Monoclinic PdBi2MnO6 from first principles

The starting structure is that of Bi2MnNiO6 (C2), with Ni replaced by Pd.

VASP relaxed the atoms and the lattice in PBE+U, with PBE PAW potentials (O, Mn_pv, Pd, Bi), a 520 eV cutoff, Gaussian smearing of 0.05 eV, U = 3.9 eV on Mn d and 5×5×3 k-points along the computed cell's own vectors. r2SCAN was run once at that geometry, with no U, from the same starting spins. The spins are collinear and spin–orbit coupling is left out, so no moment has an orbital part. An atom's moment is the part within a sphere round it, so the atoms' moments needn't add up to the cell's. In a test, such moments on V to Ni lay typically 0.2 to 0.4 μB from measured ordered moments. In a test, a search of spin orders like the one below ended with antiparallel spins for three in four known antiferromagnets, and with parallel ones for seven in eight ferromagnets.

Computing times, on virtual CPUs of a shared Intel Xeon server
Method | k-points | Work | Runs | Total CPU time
PBE+U (VASP) | 5×5×3 | 1 cell of 20 atoms, relaxed | 7 | 1.8 h
r2SCAN (VASP) | 5×5×3 | 1 cell of 20 atoms, fixed geometry | 1 | 55 min
A total includes any relaxation, mostly from another method's geometry, and further runs for band edges, spin states, other properties or references, whose cells and meshes can differ.

The PBE+U formation energy is against the pure elements, each relaxed by the same method but with no U on Mn. It includes the fitted corrections of Wang et al. (2021) that the Materials Project uses: −0.687 eV for each O and −1.668 eV for each Mn. In a test on known compounds, such values lay typically 0.05 eV per atom from measured enthalpies, and over 0.18 in one case of ten. It doesn't show whether the crystal is stable against other compounds.

The crystal is monoclinic (C2/c). Its 20-atom cell in POSCAR format:
PdBi2MnO6
1.0
4.9118 -2.8529 -0.0798
4.9118 2.8529 -0.0798
-3.22 0 9.5709
O Mn Pd Bi
12 2 2 4
Direct
0.8685 0.976 0.1654
0.024 0.1315 0.8346
0.6358 0.5197 0.3346
0.4803 0.3642 0.6654
0.1208 0.5662 0.4
0.4338 0.8792 0.6
0.9174 0.3805 0.5891
0.6195 0.0826 0.4109
0.8848 0.4131 0.0891
0.5869 0.1152 0.9109
0.0705 0.6165 0.9
0.3835 0.9295 0.1
0.7522 0.7478 0.25
0.2522 0.2478 0.75
0.987 0.013 0
0.5173 0.4827 0.5
0.8171 0.9112 0.6131
0.0888 0.1829 0.3869
0.6872 0.5845 0.8869
0.4155 0.3128 0.1131

Spin moments in μB, in the same order of atoms:
PBE+U: −0.02 0.02 −0.02 0.02 −0.03 0.03 0.03 −0.03 −0.03 0.03 0.03 −0.03 4.42 −4.42 0.00 0.00 0.00 0.00 0.00 0.00
r2SCAN: −0.02 0.02 −0.02 0.02 −0.03 0.03 0.03 −0.03 −0.03 0.03 0.03 −0.03 4.20 −4.20 0.00 0.00 0.00 0.00 0.00 0.00

Net spin moment of the 20-atom cell: PBE+U gives 0.00 μB, r2SCAN gives 0.00 μB
Formation energy: PBE+U gives −1.495 eV/atom
Volume: PBE+U gives 13.34 Å³ per atom

In PBE+U the state given has antiparallel spins that cancel, and a gap at the computed k-points. Its spins started with sizes of 5 μB on Mn. The crystal was first relaxed from a start with parallel spins, and one other pattern of signs was then tried at that geometry. That lay 42 meV per atom of Mn below the first state, so it was relaxed in its turn and is the one given. The first had parallel spins, with a net moment of 10.00 μB for this cell. An order that wasn't tried may lie lower. The relaxation kept the symmetry of the atoms and their starting spins. Any distortions of under 0.02 Å were then averaged out. The crystal started in the space group C2 and ended in C2/c. That change may belong to this one state at 0 K, and need not be seen in a sample.